Relaxed structures: Pb2Sn2STe3

In Pb2Sn2STe3, every Pb atom was replaced by Ge, Cd or Hg. Each began in the structure of Pb2Sn2STe3, and the atoms and the lattice relaxed within its symmetry.

Pb2Sn2STe3 (Pmmm), unstable to distortion according to a learned potential, relaxed in PBEsol (GPAW):
{"group": "Pmmm", "cell": {"a": 4.407, "b": 6.246, "c": 8.823}, "sites": [["Pb", "1a", 0, 0, 0], ["Pb", "1c", 0, 0, 0.5], ["S", "1g", 0, 0.5, 0.5], ["Sn", "2t", 0.5, 0.5, 0.2714], ["Te", "1e", 0, 0.5, 0], ["Te", "2s", 0.5, 0, 0.2508]]}

Pb2Sn2STe3 (Pmmm), unstable to distortion according to a learned potential, relaxed in AM05 (VASP):
{"group": "Pmmm", "cell": {"a": 4.426, "b": 6.274, "c": 8.865}, "sites": [["Pb", "1a", 0, 0, 0], ["Pb", "1c", 0, 0, 0.5], ["S", "1g", 0, 0.5, 0.5], ["Sn", "2t", 0.5, 0.5, 0.2716], ["Te", "1e", 0, 0.5, 0], ["Te", "2s", 0.5, 0, 0.2509]]}

Ge2Sn2STe3 (Pmmm), unstable to distortion according to a learned potential, relaxed in AM05 (VASP):
{"group": "Pmmm", "cell": {"a": 4.208, "b": 6.053, "c": 8.415}, "sites": [["Ge", "1a", 0, 0, 0], ["Ge", "1c", 0, 0, 0.5], ["S", "1g", 0, 0.5, 0.5], ["Sn", "2t", 0.5, 0.5, 0.273], ["Te", "1e", 0, 0.5, 0], ["Te", "2s", 0.5, 0, 0.251]]}

Cd2Sn2STe3 (Pmmm), unstable to distortion according to a learned potential, relaxed in r2SCAN (VASP):
{"group": "Pmmm", "cell": {"a": 4.259, "b": 6.177, "c": 8.563}, "sites": [["Cd", "1a", 0, 0, 0], ["Cd", "1c", 0, 0, 0.5], ["S", "1g", 0, 0.5, 0.5], ["Sn", "2t", 0.5, 0.5, 0.2737], ["Te", "1e", 0, 0.5, 0], ["Te", "2s", 0.5, 0, 0.2569]]}

Cd2Sn2STe3 (Pmmm), unstable to distortion according to a learned potential, relaxed in AM05 (VASP):
{"group": "Pmmm", "cell": {"a": 4.21, "b": 6.109, "c": 8.475}, "sites": [["Cd", "1a", 0, 0, 0], ["Cd", "1c", 0, 0, 0.5], ["S", "1g", 0, 0.5, 0.5], ["Sn", "2t", 0.5, 0.5, 0.2746], ["Te", "1e", 0, 0.5, 0], ["Te", "2s", 0.5, 0, 0.256]]}

Hg2Sn2STe3 (Pmmm), unstable to distortion according to a learned potential, relaxed in AM05 (VASP):
{"group": "Pmmm", "cell": {"a": 4.195, "b": 6.188, "c": 8.45}, "sites": [["Hg", "1a", 0, 0, 0], ["Hg", "1c", 0, 0, 0.5], ["S", "1g", 0, 0.5, 0.5], ["Sn", "2t", 0.5, 0.5, 0.2765], ["Te", "1e", 0, 0.5, 0], ["Te", "2s", 0.5, 0, 0.257]]}

Hg2Sn2STe3 (Pmmm), held on the lattice of Pb2Sn2STe3, relaxed in r2SCAN (VASP):
{"group": "Pmmm", "cell": {"a": 4.469, "b": 6.352, "c": 8.946}, "sites": [["Hg", "1a", 0, 0, 0], ["Hg", "1c", 0, 0, 0.5], ["S", "1g", 0, 0.5, 0.5], ["Sn", "2t", 0.5, 0.5, 0.2808], ["Te", "1e", 0, 0.5, 0], ["Te", "2s", 0.5, 0, 0.2672]]}

Hg2Sn2STe3 (Pmmm), held on the lattice of Pb2Sn2STe3, relaxed in PBEsol (GPAW):
{"group": "Pmmm", "cell": {"a": 4.399, "b": 6.256, "c": 8.805}, "sites": [["Hg", "1a", 0, 0, 0], ["Hg", "1c", 0, 0, 0.5], ["S", "1g", 0, 0.5, 0.5], ["Sn", "2t", 0.5, 0.5, 0.2799], ["Te", "1e", 0, 0.5, 0], ["Te", "2s", 0.5, 0, 0.2633]]}

Hg2Sn2STe3 (Pmmm), held on the lattice of Pb2Sn2STe3, relaxed in AM05 (VASP):
{"group": "Pmmm", "cell": {"a": 4.419, "b": 6.282, "c": 8.845}, "sites": [["Hg", "1a", 0, 0, 0], ["Hg", "1c", 0, 0, 0.5], ["S", "1g", 0, 0.5, 0.5], ["Sn", "2t", 0.5, 0.5, 0.2815], ["Te", "1e", 0, 0.5, 0], ["Te", "2s", 0.5, 0, 0.2663]]}
